YVAl6 (I4mm)

The starting structure is that of HfAl3 (I4/mmm), with Hf replaced by equal parts of Y and V in one ordered arrangement.

How was it computed?
Structure relaxed by PBEsol in the program GPAW. Relaxed separately: the machine-learned potential PET-OMat-S.

Computing times, on virtual CPUs of a shared server
Method | k-points | One run
PBEsol (GPAW) | 9×9×9 | 8.7 min on 2 CPUs
PET-OMat-S | n/a | under 1 s on 1 CPU
One run is the wall time to compute the 8-atom cell from scratch, at fixed geometry with those k-points, plus any analysis of its bands, orbitals and charges, which differs between methods.

The density of states is a broadened average over interpolated bands, and can be 20% or more from the value at the Fermi level itself.

Where are the atoms?
The crystal is tetragonal (I4mm). Its primitive cell in extended XYZ format, in Å:
8
Lattice="0 -3.9943 0 -3.9943 0 0 1.9971 -1.9971 -8.4097" pbc="T T T"
Al -1.997 -1.997 -2.049
Al -1.997 -3.994 -8.262
Al 0 -3.994 -6.275
Al -1.997 -3.994 -4.36
Al 0 -1.997 -4.36
Al 0 -1.997 -8.262
V -1.997 -1.997 -6.452
Y 0 -3.994 -2.028

What is known of its stability?
At 0 K, PBEsol finds no imaginary vibration at the zone centre.

What does the calculation predict?
Property | PBEsol | PET-OMat-S
Formation energy (eV/atom) | −0.277 | −0.262
Volume per atom (Å³) | 16.77 | 17.17
Bulk modulus (GPa) | 97 | 88
Density of states at E_F (states/eV per atom) | 0.43 | n/a
Shear modulus (GPa) | 76 | 59
Debye temperature from elasticity (K) | 578 | 515
Highest phonon at Γ (cm⁻¹) | 345 | 331

It has no band gap in PBEsol, and the states at the Fermi level are mainly V d.